Relaxed structures: Sn2Pt3S2Se8

One point defect at a time was put into Sn2Pt3S2Se8: Sn-on-Se antisite (site 1 of 8); Se interstitial. The perfect cell has 45 atoms. Its lattice was held, and the atoms relaxed.

A neutral Sn-on-Se antisite (site 1 of 8) in Sn2Pt3S2Se8 (P3m1), 45-atom cell, relaxed in r2SCAN+D3(BJ):
45
Lattice="0 6.4611 0 -5.5955 -3.2306 0 0 0 27.8935" pbc="T T T"
Se -5.45 -0.999 1.109
Se -3.589 2.238 1.109
Se -1.698 5.479 1.093
Sn -3.19 4.617 3.499
Se -2.609 0.803 4.17
Se -0.608 3.797 4.17
Sn -0.163 6.365 5.526
Sn -3.893 -0.134 6.318
Sn -2.061 3.154 6.318
Se -1.827 5.404 7.63
Se -0.209 1.925 7.673
Se -4.031 2.084 7.673
Se -1.881 1.071 10.509
Se -3.739 4.3 10.507
Se -0.011 4.294 10.509
Pt -3.743 -0.01 11.812
Pt -1.878 3.221 11.812
Pt -0.011 6.453 11.805
Se -3.743 2.145 13.092
Se -0.012 2.143 13.092
Se -1.873 5.378 13.091
S -5.577 1.085 15.5
S -1.847 1.086 15.5
S -3.711 4.316 15.5
Pt -3.711 0.009 16.656
Pt -5.576 3.24 16.655
Pt -1.846 3.24 16.656
Se -5.575 -1.067 17.927
Se -3.71 2.164 17.927
Se -1.844 5.395 17.927
Se -5.538 1.106 20.529
Se -1.81 1.109 20.529
Se -3.672 4.339 20.53
Pt -3.672 0.032 21.817
Pt -5.537 3.262 21.813
Pt -1.807 3.262 21.817
Se -5.536 -1.046 23.116
Se -3.673 2.187 23.116
Se -1.803 5.418 23.115
S -5.461 1.137 25.923
S -1.744 1.16 25.923
S -3.572 4.397 25.916
Sn -5.42 3.33 27.339
Sn -3.597 0.082 27.378
Sn -1.725 3.302 27.378

A neutral Sn-on-Se antisite (site 1 of 8) in Sn2Pt3S2Se8 (P3m1), 45-atom cell, relaxed in rVV10:
45
Lattice="0 6.6292 0 -5.7411 -3.3146 0 0 0 27.2808" pbc="T T T"
Se -5.568 -1.012 1.113
Se -3.659 2.31 1.113
Se -1.711 5.639 1.101
Sn -3.459 4.63 3.189
Se -2.835 0.744 4.023
Se -0.771 3.799 4.023
Sn -0.319 6.443 5.245
Sn -4.091 -0.104 6.277
Sn -2.134 3.135 6.277
Se -1.925 5.516 7.492
Se -0.235 1.881 7.627
Se -4.228 2.167 7.627
Se -5.738 1.096 10.216
Se -1.918 1.108 10.216
Se -3.823 4.42 10.216
Pt -3.833 -0.006 11.534
Pt -1.92 3.31 11.534
Pt -0.001 6.627 11.526
Se -3.833 2.205 12.833
Se -0.005 2.204 12.833
Se -1.911 5.524 12.829
S -5.693 1.129 15.167
S -1.867 1.131 15.167
S -3.781 4.444 15.168
Pt -3.779 0.025 16.336
Pt -5.692 3.341 16.335
Pt -1.866 3.341 16.336
Se -5.691 -1.078 17.622
Se -3.777 2.236 17.622
Se -1.863 5.552 17.622
Se -5.646 1.154 20.076
Se -1.822 1.159 20.076
Se -3.733 4.472 20.077
Pt -3.731 0.053 21.381
Pt -5.645 3.368 21.375
Pt -1.818 3.368 21.381
Se -5.644 -1.052 22.695
Se -3.732 2.264 22.695
Se -1.81 5.582 22.694
S -5.571 1.175 25.211
S -1.766 1.214 25.211
S -3.637 4.527 25.188
Sn -5.522 3.439 26.64
Sn -3.657 0.084 26.695
Sn -1.754 3.417 26.695

A neutral Se interstitial in Sn2Pt3S2Se8 (P3m1), 45-atom cell, relaxed in r2SCAN+D3(BJ):
46
Lattice="0 6.4611 0 -5.5955 -3.2306 0 0 0 27.8935" pbc="T T T"
Se -5.316 -0.816 1.416
Se -1.661 -0.85 1.477
Se -3.513 2.447 1.477
Se -3.679 -2.095 4.471
Se -5.546 1.14 4.467
Se -1.808 1.141 4.468
Sn -5.55 -3.177 6.075
Sn -3.683 0.055 6.068
Sn -1.819 3.285 6.074
Se -5.553 -1.029 7.673
Se -1.828 -1.03 7.675
Se -3.69 2.196 7.674
Se -1.902 1.036 10.498
Se -3.768 4.266 10.498
Se -0.038 4.267 10.498
Pt -3.769 -0.042 11.795
Pt -1.904 3.188 11.795
Pt -0.039 6.419 11.796
Se -3.77 2.11 13.074
Se -0.039 2.11 13.074
Se -1.905 5.341 13.074
S -1.927 1.004 15.418
S -3.792 4.234 15.418
S -0.062 4.235 15.418
Pt -3.794 -0.074 16.571
Pt -1.928 3.156 16.572
Pt -0.063 6.387 16.572
Se -3.795 2.078 17.839
Se -0.064 2.078 17.839
Se -1.93 5.309 17.839
Se -1.962 0.959 20.358
Se -3.826 4.19 20.354
Se -0.097 4.189 20.355
Pt -3.828 -0.12 21.633
Pt -1.967 3.114 21.636
Pt -0.097 6.336 21.634
Se -3.826 2.029 22.947
Se -0.104 2.028 22.928
Se -1.961 5.269 22.946
Se -4.219 -0.493 25.621
S -3.536 3.876 26.025
S -0.21 4.832 26.149
S -1.544 1.435 26.353
Sn -5.386 -2.981 27.732
Sn -1.566 3.511 27.721
Sn -3.377 0.376 27.876

A neutral Se interstitial in Sn2Pt3S2Se8 (P3m1), 45-atom cell, relaxed in rVV10:
46
Lattice="0 6.6292 0 -5.7411 -3.3146 0 0 0 27.2808" pbc="T T T"
Sn -3.439 0.349 0.113
Se -5.479 -0.875 1.488
Se -1.665 -0.921 1.56
Se -3.606 2.509 1.553
Se -3.762 -2.14 4.308
Se -5.677 1.181 4.302
Se -1.837 1.182 4.302
Sn -5.684 -3.253 5.948
Sn -3.765 0.066 5.936
Sn -1.855 3.378 5.945
Se -5.691 -1.053 7.586
Se -1.871 -1.054 7.588
Se -3.78 2.255 7.588
Se -1.948 1.07 10.149
Se -3.864 4.383 10.149
Se -0.037 4.385 10.149
Pt -3.864 -0.036 11.459
Pt -1.951 3.278 11.461
Pt -0.037 6.593 11.461
Se -3.865 2.171 12.755
Se -0.037 2.173 12.755
Se -1.952 5.487 12.755
S -1.981 1.03 15.043
S -3.896 4.344 15.042
S -0.069 4.344 15.042
Pt -3.897 -0.077 16.207
Pt -1.983 3.238 16.208
Pt -0.069 6.552 16.208
Se -3.898 2.13 17.488
Se -0.07 2.132 17.489
Se -1.985 5.447 17.489
Se -2.013 0.991 19.904
Se -3.93 4.301 19.897
Se -0.106 4.305 19.897
Pt -3.931 -0.117 21.185
Pt -2.024 3.204 21.2
Pt -0.102 6.504 21.199
Se -3.926 2.081 22.524
Se -0.111 2.088 22.497
Se -2.019 5.418 22.523
Se -4.374 -0.455 25.069
S -3.637 4 25.399
S -0.244 4.936 25.485
S -1.594 1.431 25.737
Sn -5.516 -3.088 27.125
Sn -1.608 3.57 27.112
